Relaxed structures: Nb4WCN4

In Nb4WCN4, one C atom in 4 was replaced by F, P or S. All runs used one cell of 40 atoms, in which the atoms and the lattice relaxed.

Nb4WCN4 (P3m1), relaxed in r2SCAN:
{"group": "P3m1", "cell": {"a": 2.951, "c": 14.364}, "sites": [["C", "1c", "2/3", "1/3", 0.5987], ["N", "1c", "2/3", "1/3", 0.0026], ["N", "1c", "2/3", "1/3", 0.204], ["N", "1c", "2/3", "1/3", 0.3906], ["N", "1c", "2/3", "1/3", 0.8034], ["Nb", "1a", 0, 0, 0.1006], ["Nb", "1a", 0, 0, 0.5009], ["Nb", "1a", 0, 0, 0.6993], ["Nb", "1a", 0, 0, 0.9005], ["W", "1a", 0, 0, 0.2993]]}

F substituting for C in Nb4WCN4 (P3m1), 1 in 4, relaxed in r2SCAN:
{"group": "P3m1", "cell": {"a": 5.897, "c": 14.435}, "sites": [["C", "3d", 0.0025, 0.5013, 0.4022], ["F", "1a", 0, 0, 0.4], ["N", "1a", 0, 0, 0.1968], ["N", "1a", 0, 0, 0.6081], ["N", "1a", 0, 0, 0.7968], ["N", "1a", 0, 0, 0.9971], ["N", "3d", 0.0003, 0.5001, 0.7962], ["N", "3d", 0.0012, 0.5006, 0.6086], ["N", "3d", 0.0022, 0.5011, 0.1967], ["N", "3d", 0.5002, 0.0004, 0.9971], ["Nb", "1c", "2/3", "1/3", 0.0982], ["Nb", "1c", "2/3", "1/3", 0.3009], ["Nb", "1c", "2/3", "1/3", 0.5011], ["Nb", "1c", "2/3", "1/3", 0.8989], ["Nb", "3d", 0.1664, 0.3328, 0.098], ["Nb", "3d", 0.1667, 0.3334, 0.8989], ["Nb", "3d", 0.1709, 0.3418, 0.2966], ["Nb", "3d", 0.1714, 0.3428, 0.5042], ["W", "1c", "2/3", "1/3", 0.7017], ["W", "3d", 0.1659, 0.3319, 0.7016]]}

F substituting for C in Nb4WCN4 (P3m1), 1 in 4, relaxed in PBEsol:
{"group": "P3m1", "cell": {"a": 5.864, "c": 14.338}, "sites": [["C", "3d", 0.0029, 0.5015, 0.402], ["F", "1a", 0, 0, 0.3996], ["N", "1a", 0, 0, 0.1969], ["N", "1a", 0, 0, 0.6074], ["N", "1a", 0, 0, 0.7974], ["N", "1a", 0, 0, 0.9973], ["N", "3d", 0.0002, 0.5001, 0.7967], ["N", "3d", 0.001, 0.5005, 0.608], ["N", "3d", 0.0021, 0.5011, 0.1967], ["N", "3d", 0.5002, 0.0004, 0.9973], ["Nb", "1c", "2/3", "1/3", 0.0982], ["Nb", "1c", "2/3", "1/3", 0.3005], ["Nb", "1c", "2/3", "1/3", 0.5015], ["Nb", "1c", "2/3", "1/3", 0.8989], ["Nb", "3d", 0.1664, 0.3328, 0.098], ["Nb", "3d", 0.1667, 0.3334, 0.8989], ["Nb", "3d", 0.1707, 0.3413, 0.2966], ["Nb", "3d", 0.1711, 0.3423, 0.5044], ["W", "1c", "2/3", "1/3", 0.7016], ["W", "3d", 0.166, 0.332, 0.7016]]}

P substituting for C in Nb4WCN4 (P3m1), 1 in 4, relaxed in r2SCAN:
{"group": "P3m1", "cell": {"a": 5.933, "c": 14.514}, "sites": [["C", "3d", 0.0011, 0.5005, 0.4022], ["N", "1a", 0, 0, 0.1925], ["N", "1a", 0, 0, 0.6133], ["N", "1a", 0, 0, 0.7974], ["N", "1a", 0, 0, 0.9961], ["N", "3d", 0.5001, 0.0002, 0.7972], ["N", "3d", 0.5003, 0.0005, 0.9961], ["N", "3d", 0.5009, 0.0019, 0.613], ["N", "3d", 0.5014, 0.0027, 0.1931], ["Nb", "1c", "2/3", "1/3", 0.0975], ["Nb", "1c", "2/3", "1/3", 0.3001], ["Nb", "1c", "2/3", "1/3", 0.4988], ["Nb", "1c", "2/3", "1/3", 0.8992], ["Nb", "3d", 0.1662, 0.3324, 0.0969], ["Nb", "3d", 0.1668, 0.3335, 0.8994], ["Nb", "3d", 0.1733, 0.3465, 0.5048], ["Nb", "3d", 0.1734, 0.3468, 0.2949], ["P", "1a", 0, 0, 0.4001], ["W", "1c", "2/3", "1/3", 0.7026], ["W", "3d", 0.1663, 0.3326, 0.7031]]}

P substituting for C in Nb4WCN4 (P3m1), 1 in 4, relaxed in PBEsol:
{"group": "P3m1", "cell": {"a": 5.899, "c": 14.406}, "sites": [["C", "3d", 0.0009, 0.5005, 0.4018], ["N", "1a", 0, 0, 0.1934], ["N", "1a", 0, 0, 0.6117], ["N", "1a", 0, 0, 0.798], ["N", "1a", 0, 0, 0.9965], ["N", "3d", 0.5, 0.0001, 0.7979], ["N", "3d", 0.5002, 0.0005, 0.9965], ["N", "3d", 0.5011, 0.0023, 0.6118], ["N", "3d", 0.5016, 0.0031, 0.1934], ["Nb", "1c", "2/3", "1/3", 0.0974], ["Nb", "1c", "2/3", "1/3", 0.2998], ["Nb", "1c", "2/3", "1/3", 0.4996], ["Nb", "1c", "2/3", "1/3", 0.8991], ["Nb", "3d", 0.1662, 0.3324, 0.0969], ["Nb", "3d", 0.1668, 0.3335, 0.8993], ["Nb", "3d", 0.1733, 0.3466, 0.5054], ["Nb", "3d", 0.1735, 0.347, 0.2947], ["P", "1a", 0, 0, 0.4002], ["W", "1c", "2/3", "1/3", 0.7025], ["W", "3d", 0.1663, 0.3326, 0.7029]]}

S substituting for C in Nb4WCN4 (P3m1), 1 in 4, relaxed in r2SCAN:
{"group": "P3m1", "cell": {"a": 5.929, "c": 14.496}, "sites": [["C", "3d", 0.002, 0.501, 0.4023], ["N", "1a", 0, 0, 0.1933], ["N", "1a", 0, 0, 0.6124], ["N", "1a", 0, 0, 0.7974], ["N", "1a", 0, 0, 0.9962], ["N", "3d", 0.5001, 0.0001, 0.7971], ["N", "3d", 0.5003, 0.0005, 0.9963], ["N", "3d", 0.5004, 0.0008, 0.6116], ["N", "3d", 0.5006, 0.0013, 0.1941], ["Nb", "1c", "2/3", "1/3", 0.0975], ["Nb", "1c", "2/3", "1/3", 0.3003], ["Nb", "1c", "2/3", "1/3", 0.4999], ["Nb", "1c", "2/3", "1/3", 0.8991], ["Nb", "3d", 0.1662, 0.3324, 0.0969], ["Nb", "3d", 0.1667, 0.3335, 0.8991], ["Nb", "3d", 0.173, 0.346, 0.5051], ["Nb", "3d", 0.1731, 0.3463, 0.295], ["S", "1a", 0, 0, 0.4001], ["W", "1c", "2/3", "1/3", 0.7023], ["W", "3d", 0.1662, 0.3324, 0.7029]]}

S substituting for C in Nb4WCN4 (P3m1), 1 in 4, relaxed in PBEsol:
{"group": "P3m1", "cell": {"a": 5.894, "c": 14.395}, "sites": [["C", "3d", 0.002, 0.501, 0.402], ["N", "1a", 0, 0, 0.194], ["N", "1a", 0, 0, 0.6111], ["N", "1a", 0, 0, 0.798], ["N", "1a", 0, 0, 0.9965], ["N", "3d", 0.5, 0.0001, 0.7977], ["N", "3d", 0.5003, 0.0005, 0.9966], ["N", "3d", 0.5006, 0.0012, 0.6107], ["N", "3d", 0.5009, 0.0017, 0.1942], ["Nb", "1c", "2/3", "1/3", 0.0974], ["Nb", "1c", "2/3", "1/3", 0.3], ["Nb", "1c", "2/3", "1/3", 0.5004], ["Nb", "1c", "2/3", "1/3", 0.899], ["Nb", "3d", 0.1662, 0.3325, 0.0969], ["Nb", "3d", 0.1668, 0.3335, 0.8991], ["Nb", "3d", 0.1728, 0.3457, 0.5055], ["Nb", "3d", 0.1731, 0.3462, 0.2949], ["S", "1a", 0, 0, 0.4], ["W", "1c", "2/3", "1/3", 0.7022], ["W", "3d", 0.1662, 0.3324, 0.7028]]}
